Relaxed structures: Hf3Ru4In

In Hf3Ru4In, a fraction x of the Hf atoms was replaced by Sc. Every composition used one cell of 16 atoms with 6 of these sites, and the atoms and the lattice relaxed.

Hf3Ru4In (C2/m), relaxed in r2SCAN:
{"group": "C2/m", "cell": {"a": 7.898, "b": 4.559, "c": 7.852, "beta": 109.55}, "sites": [["Hf", "2a", 0, 0, 0], ["Hf", "4i", 0.2468, 0, 0.7402], ["In", "2d", 0, 0.5, 0.5], ["Ru", "4i", 0.1217, 0, 0.3652], ["Ru", "4i", 0.1267, 0.5, 0.8803]]}

Hf3Ru4In (C2/m), relaxed in PBEsol:
{"group": "C2/m", "cell": {"a": 7.848, "b": 4.53, "c": 7.811, "beta": 109.54}, "sites": [["Hf", "2a", 0, 0, 0], ["Hf", "4i", 0.2468, 0, 0.7405], ["In", "2d", 0, 0.5, 0.5], ["Ru", "4i", 0.1216, 0, 0.3651], ["Ru", "4i", 0.1267, 0.5, 0.8806]]}

Hf3Ru4In (C2/m), relaxed in HSE06:
{"group": "C2/m", "cell": {"a": 7.892, "b": 4.559, "c": 7.831, "beta": 109.57}, "sites": [["Hf", "2a", 0, 0, 0], ["Hf", "4i", 0.2466, 0, 0.7393], ["In", "2d", 0, 0.5, 0.5], ["Ru", "4i", 0.1216, 0, 0.3651], ["Ru", "4i", 0.1268, 0.5, 0.8802]]}

Hf2ScRu4In (P2/m), relaxed in PBEsol:
{"group": "P2/m", "cell": {"a": 7.766, "b": 4.524, "c": 7.837, "beta": 109.55}, "sites": [["Hf", "1a", 0, 0, 0], ["Hf", "1f", 0, 0.5, 0.5], ["Hf", "2n", 0.2607, 0.5, 0.2532], ["In", "1e", 0.5, 0.5, 0], ["In", "1g", 0.5, 0, 0.5], ["Ru", "2m", 0.1235, 0, 0.374], ["Ru", "2m", 0.3648, 0, 0.1226], ["Ru", "2n", 0.1202, 0.5, 0.874], ["Ru", "2n", 0.3649, 0.5, 0.6203], ["Sc", "2m", 0.2609, 0, 0.7539]]}

Hf2ScRu4In (P2/m), relaxed in HSE06:
{"group": "P2/m", "cell": {"a": 7.789, "b": 4.549, "c": 7.889, "beta": 109.66}, "sites": [["Hf", "1a", 0, 0, 0], ["Hf", "1f", 0, 0.5, 0.5], ["Hf", "2n", 0.2616, 0.5, 0.2534], ["In", "1e", 0.5, 0.5, 0], ["In", "1g", 0.5, 0, 0.5], ["Ru", "2m", 0.1238, 0, 0.3738], ["Ru", "2m", 0.3651, 0, 0.1227], ["Ru", "2n", 0.1201, 0.5, 0.8744], ["Ru", "2n", 0.3651, 0.5, 0.6201], ["Sc", "2m", 0.261, 0, 0.7539]]}

HfSc2Ru4In (C2/m), relaxed in r2SCAN:
{"group": "C2/m", "cell": {"a": 7.864, "b": 4.535, "c": 7.815, "beta": 109.61}, "sites": [["Hf", "2a", 0, 0, 0], ["In", "2d", 0, 0.5, 0.5], ["Ru", "4i", 0.1225, 0, 0.3672], ["Ru", "4i", 0.1261, 0.5, 0.8773], ["Sc", "4i", 0.2469, 0, 0.7405]]}

HfSc2Ru4In (C2/m), relaxed in PBEsol:
{"group": "C2/m", "cell": {"a": 7.807, "b": 4.505, "c": 7.761, "beta": 109.59}, "sites": [["Hf", "2a", 0, 0, 0], ["In", "2d", 0, 0.5, 0.5], ["Ru", "4i", 0.1222, 0, 0.3665], ["Ru", "4i", 0.1262, 0.5, 0.8777], ["Sc", "4i", 0.2468, 0, 0.7402]]}

HfSc2Ru4In (C2/m), relaxed in HSE06:
{"group": "C2/m", "cell": {"a": 7.853, "b": 4.528, "c": 7.8, "beta": 109.65}, "sites": [["Hf", "2a", 0, 0, 0], ["In", "2d", 0, 0.5, 0.5], ["Ru", "4i", 0.1226, 0, 0.3675], ["Ru", "4i", 0.126, 0.5, 0.8773], ["Sc", "4i", 0.2469, 0, 0.7406]]}

HfSc5Ru8In2 (P2/m), relaxed in PBEsol:
{"group": "P2/m", "cell": {"a": 7.759, "b": 4.498, "c": 7.793, "beta": 109.59}, "sites": [["Hf", "1a", 0, 0, 0], ["In", "1e", 0.5, 0.5, 0], ["In", "1g", 0.5, 0, 0.5], ["Ru", "2m", 0.1232, 0, 0.372], ["Ru", "2m", 0.3683, 0, 0.1223], ["Ru", "2n", 0.1236, 0.5, 0.8761], ["Ru", "2n", 0.3703, 0.5, 0.6241], ["Sc", "1f", 0, 0.5, 0.5], ["Sc", "2m", 0.2566, 0, 0.7502], ["Sc", "2n", 0.2577, 0.5, 0.2544]]}

HfSc5Ru8In2 (P2/m), relaxed in HSE06:
{"group": "P2/m", "cell": {"a": 7.797, "b": 4.523, "c": 7.838, "beta": 109.63}, "sites": [["Hf", "1a", 0, 0, 0], ["In", "1e", 0.5, 0.5, 0], ["In", "1g", 0.5, 0, 0.5], ["Ru", "2m", 0.124, 0, 0.372], ["Ru", "2m", 0.3692, 0, 0.1227], ["Ru", "2n", 0.1242, 0.5, 0.8771], ["Ru", "2n", 0.3725, 0.5, 0.625], ["Sc", "1f", 0, 0.5, 0.5], ["Sc", "2m", 0.2561, 0, 0.7505], ["Sc", "2n", 0.2571, 0.5, 0.2542]]}

Sc3Ru4In (C2/m), relaxed in r2SCAN:
{"group": "C2/m", "cell": {"a": 7.834, "b": 4.525, "c": 7.818, "beta": 109.58}, "sites": [["In", "2d", 0, 0.5, 0.5], ["Ru", "4i", 0.1241, 0, 0.3728], ["Ru", "4i", 0.1249, 0.5, 0.8746], ["Sc", "2a", 0, 0, 0], ["Sc", "4i", 0.2486, 0, 0.7456]]}

Sc3Ru4In (C2/m), relaxed in PBEsol:
{"group": "C2/m", "cell": {"a": 7.775, "b": 4.491, "c": 7.759, "beta": 109.59}, "sites": [["In", "2d", 0, 0.5, 0.5], ["Ru", "4i", 0.1237, 0, 0.3713], ["Ru", "4i", 0.1254, 0.5, 0.8754], ["Sc", "2a", 0, 0, 0], ["Sc", "4i", 0.2487, 0, 0.7455]]}

Sc3Ru4In (C2/m), relaxed in HSE06:
{"group": "C2/m", "cell": {"a": 7.817, "b": 4.517, "c": 7.799, "beta": 109.54}, "sites": [["In", "2d", 0, 0.5, 0.5], ["Ru", "4i", 0.1243, 0, 0.3739], ["Ru", "4i", 0.1246, 0.5, 0.8742], ["Sc", "2a", 0, 0, 0], ["Sc", "4i", 0.2488, 0, 0.7461]]}
